CuIn2PtO6 (R3)

This crystal was built from NiBi2PtO6 (R3) by replacing Ni by Cu, then replacing Bi by In.

PBEsol: plane-wave DFT (VASP), gave the structure
MACE-MPA-0: machine-learned potential, relaxed for itself

Computing times, on virtual CPUs of a shared Intel Xeon server
Method | k-points | One run
PBEsol (VASP) | 7×7×7 | not given
r2SCAN (VASP) | 7×7×7 | not given
r2SCAN-L (VASP) | 7×7×7 | not given
MACE-MPA-0 | n/a | under 1 s on 1 CPU
PBEsol+DMFT (w2dynamics) | 8×8×8 | 10 min on 8 CPUs
One run is the wall time to compute the 10-atom cell from scratch, at fixed geometry with those k-points, plus any analysis of its bands, orbitals and charges, which differs between methods. DMFT's k-points and times are for primitive cells, which can have fewer atoms, and one run covers its bands and all the iterations of its loop.

PBEsol often misses the gap of magnetic compounds like this one. The spins were started parallel, and another order may lie lower.

Method | Formation energy (eV/atom) | Spin moment per atom (μB) | Volume per atom (Å³) | Bulk modulus (GPa)
PBEsol | −1.082 | 0.10 | 11.58 | n/a
MACE-MPA-0 | −1.150 | n/a | 12.03 | 146

It has no band gap in PBEsol, and the states at the Fermi level are mainly Cu d and O p. The hybrid HSE06 in the program VASP has no result, as it failed a test of convergence. Dynamical mean-field theory (PBEsol+DMFT in w2dynamics; U = 9.4 eV and J = 0.98 eV on Cu d; a static U of 8 eV on O p) describes the paramagnet at 600 K. Such results depend on U and J, and a gap is typically 0.6 eV off. The paramagnet is an insulator, whose states are 11% Cu d just below the gap and 17% just above. It has a gap of about 2.5 eV and unscreened d moments of up to 0.9 μB.

At 0 K, MACE-MPA-0 finds no imaginary vibration in a supercell of 80 atoms.

The crystal is trigonal (R3). Its primitive cell in JSON:
{"lattice_angstrom": [[2.6814, 1.5481, 4.6478], [-2.6814, 1.5481, 4.6478], [0.0, -3.0963, 4.6478]], "species": ["O", "O", "O", "O", "O", "O", "Cu", "Pt", "In", "In"], "fractional": [[0.8368, 0.0863, 0.4399], [0.4399, 0.8368, 0.0863], [0.0863, 0.4399, 0.8368], [0.3411, 0.9238, 0.6015], [0.6015, 0.3411, 0.9238], [0.9238, 0.6015, 0.3411], [0.2262, 0.2262, 0.2262], [0.7146, 0.7146, 0.7146], [0.0103, 0.0103, 0.0103], [0.5025, 0.5025, 0.5025]]}